Relaxed structures: Cu5Zn2

Films of Cu5Zn2 with (001) faces were cut to different thicknesses. Each has the bulk's composition, and bare surfaces. Indices refer to the conventional cell of the ordered crystal (C2/m). On the cubic axes of the simpler crystal in which Cu and Zn aren't told apart, (001) is of the type {331}. The in-plane lattice was held at the bulk's, and all atoms relaxed.

The (001) surface of Cu5Zn2 (C2/m), 5.8 Å film, relaxed in PBEsol (VASP):
7
Lattice="5.7245 -0.0001 0 -0.578 2.5067 0 0 0 18.0183" pbc="T T F"
Cu 2.721 0.627 6.608
Cu 4.29 2.309 7.45
Zn 0.84 1.514 7.987
Cu 3.117 0.719 9.009
Zn 4.816 2.43 10.032
Cu 1.365 1.635 10.569
Cu 3.513 0.81 11.41

The (001) surface of Cu5Zn2 (C2/m), 11.6 Å film, relaxed in PBEsol (VASP):
14
Lattice="5.7245 -0.0001 0 -0.578 2.5067 0 0 0 23.8432" pbc="T T F"
Cu 2.681 0.618 6.616
Cu 4.263 2.303 7.397
Zn 0.824 1.51 7.997
Cu 3.089 0.712 9.049
Zn 4.799 2.427 9.881
Cu 1.39 1.641 10.661
Cu 3.64 0.839 11.526
Cu 0.275 0.064 12.317
Cu 1.947 1.769 13.182
Zn 4.263 0.983 13.962
Cu 0.826 0.19 14.794
Zn 2.513 1.899 15.846
Cu 4.798 1.106 16.446
Cu 1.234 0.285 17.227

The (001) surface of Cu5Zn2 (C2/m), 17.5 Å film, relaxed in PBEsol (VASP):
21
Lattice="5.7245 -0.0001 0 -0.578 2.5067 0 0 0 29.6681" pbc="T T F"
Cu 2.672 0.616 6.616
Cu 4.254 2.301 7.394
Zn 0.812 1.507 7.996
Cu 3.078 0.71 9.048
Zn 4.79 2.425 9.882
Cu 1.38 1.638 10.661
Cu 3.632 0.837 11.522
Cu 0.267 0.061 12.323
Cu 1.93 1.765 13.168
Zn 4.266 0.984 13.955
Cu 0.798 0.184 14.834
Zn 2.477 1.891 15.713
Cu 4.813 1.11 16.5
Cu 1.33 0.307 17.345
Cu 3.112 2.037 18.146
Cu 5.364 1.237 19.008
Zn 1.953 0.45 19.786
Cu 3.665 2.165 20.62
Zn 0.206 1.368 21.672
Cu 2.489 0.574 22.274
Cu 4.072 2.259 23.052
